Relaxed structures: As2S3

In As2S3, every As atom was replaced by P, Sb or Bi. Each began in the structure of As2S3, and the atoms and the lattice relaxed within its symmetry.

As2S3 (P21/c), relaxed in BEEF-vdW (VASP) (doubtful: it relaxed to a cell whose proportions differ from the given one's by over 8%):
{"group": "P2_1/c", "cell": {"a": 4.604, "b": 10.585, "c": 12.332, "beta": 111.54}, "sites": [["As", "4e", 0.0881, 0.6891, 0.2307], ["As", "4e", 0.3755, 0.6806, 0.5188], ["S", "4e", 0.0428, 0.221, 0.6223], ["S", "4e", 0.1706, 0.6209, 0.6562], ["S", "4e", 0.3903, 0.133, 0.404]]}

As2S3 (P21/c), relaxed in LDA (CP2K) (doubtful: it relaxed to a cell whose proportions differ from the given one's by over 8%):
{"group": "P2_1/c", "cell": {"a": 3.887, "b": 9.19, "c": 12.092, "beta": 108.24}, "sites": [["As", "4e", 0.128, 0.6878, 0.2399], ["As", "4e", 0.4013, 0.6743, 0.5137], ["S", "4e", 0.0788, 0.2031, 0.6186], ["S", "4e", 0.1582, 0.5914, 0.6558], ["S", "4e", 0.3966, 0.1125, 0.3976]]}

P2S3 (P21/c), relaxed in r2SCAN+D3(BJ) (our DFT code) (doubtful: two programs disagree under rVV10):
{"group": "P2_1/c", "cell": {"a": 4.379, "b": 9.6, "c": 11.564, "beta": 111.65}, "sites": [["P", "4e", 0.1144, 0.6971, 0.2292], ["P", "4e", 0.3984, 0.6831, 0.5152], ["S", "4e", 0.0034, 0.2109, 0.6239], ["S", "4e", 0.2136, 0.6132, 0.6513], ["S", "4e", 0.3408, 0.1313, 0.4035]]}

P2S3 (P21/c), relaxed in rVV10 (our DFT code) (doubtful: two programs disagree under rVV10):
{"group": "P2_1/c", "cell": {"a": 4.401, "b": 9.6, "c": 11.714, "beta": 111.53}, "sites": [["P", "4e", 0.1189, 0.6944, 0.2311], ["P", "4e", 0.4017, 0.6812, 0.5163], ["S", "4e", 0.0065, 0.2114, 0.6228], ["S", "4e", 0.2179, 0.6114, 0.6542], ["S", "4e", 0.3399, 0.1287, 0.4035]]}

P2S3 (P21/c), relaxed in BEEF-vdW (VASP) (doubtful: it relaxed to a cell whose proportions differ from the given one's by over 8%):
{"group": "P2_1/c", "cell": {"a": 4.684, "b": 10.538, "c": 11.649, "beta": 113.34}, "sites": [["P", "4e", 0.1248, 0.6935, 0.2279], ["P", "4e", 0.4189, 0.6867, 0.5229], ["S", "4e", 0.0313, 0.7221, 0.8776], ["S", "4e", 0.238, 0.6324, 0.6575], ["S", "4e", 0.3237, 0.1413, 0.4049]]}

Sb2S3 (P21/c), relaxed in BEEF-vdW (VASP):
{"group": "P2_1/c", "cell": {"a": 4.547, "b": 10.556, "c": 13.314, "beta": 109.59}, "sites": [["S", "4e", 0.1075, 0.2231, 0.6216], ["S", "4e", 0.111, 0.6121, 0.6561], ["S", "4e", 0.4515, 0.12, 0.4013], ["Sb", "4e", 0.0605, 0.6763, 0.2343], ["Sb", "4e", 0.3485, 0.6741, 0.5174]]}

Bi2S3 (started in P21/c), relaxed in rVV10 (our DFT code) (doubtful: it relaxed to a cell whose proportions differ from the given one's by over 8%):
{"group": "Pnnm", "cell": {"a": 9.722, "b": 13.571, "c": 4.007}, "sites": [["Bi", "4g", 0.143, 0.2575, 0.5], ["Bi", "4g", 0.186, 0.9831, 0.5], ["S", "4g", 0.0782, 0.3919, 0], ["S", "4g", 0.1054, 0.8386, 0], ["S", "4g", 0.2267, 0.6175, 0.5]]}

Bi2S3 (P21/c), relaxed in LDA (CP2K):
{"group": "P2_1/c", "cell": {"a": 3.906, "b": 9.357, "c": 13.701, "beta": 106.56}, "sites": [["Bi", "4e", 0.242, 0.6358, 0.2414], ["Bi", "4e", 0.4866, 0.1845, 0.9868], ["S", "4e", 0.1233, 0.2187, 0.6235], ["S", "4e", 0.1589, 0.6058, 0.6587], ["S", "4e", 0.395, 0.073, 0.3954]]}

P2S3 (P21/c), held on the lattice of As2S3, relaxed in rVV10 (our DFT code):
{"group": "P2_1/c", "cell": {"a": 4.256, "b": 9.621, "c": 12.434, "beta": 109.55}, "sites": [["P", "4e", 0.0786, 0.6971, 0.2311], ["P", "4e", 0.3644, 0.6882, 0.5152], ["S", "4e", 0.0358, 0.2033, 0.6245], ["S", "4e", 0.1649, 0.6133, 0.6457], ["S", "4e", 0.38, 0.1253, 0.3975]]}

P2S3 (P21/c), held on the lattice of As2S3, relaxed in BEEF-vdW (VASP) (doubtful: it relaxed to a cell whose proportions differ from the given one's by over 8%):
{"group": "P2_1/c", "cell": {"a": 4.609, "b": 10.589, "c": 12.331, "beta": 111.58}, "sites": [["P", "4e", 0.0635, 0.701, 0.2275], ["P", "4e", 0.3553, 0.6962, 0.518], ["S", "4e", 0.0079, 0.2052, 0.6254], ["S", "4e", 0.1551, 0.6333, 0.6414], ["S", "4e", 0.3817, 0.1396, 0.3947]]}
